Orthorhombic Ti5In from first principles

The starting structure is a calculated one from the Alexandria database (agm005546194).

VASP relaxed the cell in r2SCAN, with PBE PAW potentials (Ti_sv, In_d), a 450 eV cutoff, Gaussian smearing of 0.1 eV. That geometry also served for revTPSS (VASP). A copy was also relaxed with PBEsol (GPAW) and the machine-learned potential SevenNet-l3i5.

Computing times, on virtual CPUs of a shared AMD EPYC server
Method | k-points | One run
r2SCAN (VASP) | 12×8×12 | not given
r2SCAN (GPAW) | 12×8×12 | 17 min on 8 CPUs
PBEsol (GPAW) | 12×8×12 | 5.2 min on 8 CPUs
revTPSS (VASP) | 12×8×12 | not given
TASK (VASP) | 12×8×12 | not given
SevenNet-l3i5 | n/a | under 1 s on 1 CPU
One run is the wall time to compute the 6-atom cell from scratch, at fixed geometry with those k-points, plus any analysis of its bands, orbitals and charges, which differs between methods.

The density of states is a broadened average over interpolated bands, and can be 20% or more from the value at the Fermi level itself.

The crystal is orthorhombic (Amm2). Its primitive cell in fractional coordinates:
a, b, c = 2.971, 4.792, 7.715 Å; α, β, γ = 90°, 101.1°, 90°
Ti 0.0004 0 0.0007
Ti 0.6736 0 0.3473
Ti 0.3419 0 0.6838
Ti 0.7903 0.5 0.5806
Ti 0.4521 0.5 0.9042
In 0.1185 0.5 0.237

Method | Formation energy (eV/atom) | Volume per atom (Å³) | Bulk modulus (GPa) | Density of states within 0.4 eV of E_F (states/eV per atom)
r2SCAN | −0.064 | 17.96 | n/a | 1.17
PBEsol | −0.059 | 17.34 | n/a | 1.29
SevenNet-l3i5 | −0.099 | 18.14 | 108 | n/a
revTPSS | n/a | n/a | n/a | 1.29

It has no band gap in r2SCAN, and the states at the Fermi level are mainly Ti d.

At 0 K, SevenNet-l3i5 finds no imaginary vibration in a supercell of 48 atoms.